Computed properties of Be2Zn2CdSSe4 (Imm2)

Be2Zn2CdSSe4 was built from Mg2Cd3SSe4 (Imm2; itself made from CdSe by substitution) by replacing Mg by Be, then replacing 66.7% of the Cd by Zn in an ordered pattern.

Method
VASP relaxed the cell in HSE06, with PBE PAW potentials (Be, S, Zn, Se, Cd), a 450 eV cutoff, Gaussian smearing of 0.02 eV, 25% exact exchange screened at 0.2 1/Å, and energies, forces and stresses corrected to twice the k-points along each axis by r2SCAN's change. A copy was also relaxed with r2SCAN (VASP) and the machine-learned potential PET-OMat-S.

Computing times, on virtual CPUs of a shared Intel Xeon server
Method | k-points | One run
HSE06 (VASP) | 3×3×3 | 6 min on 6 CPUs
r2SCAN (VASP) | 6×6×6 | 3.3 min on 4 CPUs
mBEEF (VASP) | 6×6×6 | 7.1 min on 2 CPUs
HSEsol (VASP) | 3×3×3 | 2.1 min on 12 CPUs
PET-OMat-S | n/a | under 1 s on 1 CPU
One run is the wall time to compute the 10-atom cell from scratch, at fixed geometry with those k-points, plus any analysis of its bands, orbitals and charges, which differs between methods. Semilocal runs correct the energies, forces and stresses of HSE06 (VASP) for a coarse k-mesh, and a single run's time leaves them out.

The formation energy's elemental references include the S8 molecule. The HSE06 k-mesh is coarse, which can put its gap about 0.1 eV off.

Properties
Property | HSE06 | r2SCAN | PET-OMat-S
Band gap (eV) | 3.00 | 2.45 | n/a
Formation energy (eV/atom) | −0.846 | −0.851 | −0.711
Volume per atom (Å³) | 20.90 | 20.84 | 21.36
Bulk modulus (GPa) | n/a | n/a | 60
Harmonic-mean electron mass (m_e) | n/a | 0.193 | n/a

In HSE06 the valence edge is mainly Se p and S p. Local-orbital LDA in the program GPAW disagrees on the band gap, giving 1.67 eV.

Stability
At 0 K, PET-OMat-S finds no imaginary vibration in a supercell of 80 atoms. Its HSE06 energy of mixing from Be2Cd3SSe4 and Be2Zn3SSe4 in the Imm2 structure is +7 meV/atom.

Structure
The crystal is orthorhombic, Imm2 (No. 44), with a = 3.876 Å, b = 19.658 Å, c = 5.485 Å. Its sites are Be 4d (0, 0.2931, 0.012); S 2a (0, 0, 0.193); Se 4d (0, 0.3869, 0.236), 4d (0, 0.2069, 0.282); Zn 4d (0, 0.1071, 0.006); Cd 2b (1/2, 0, 0.485).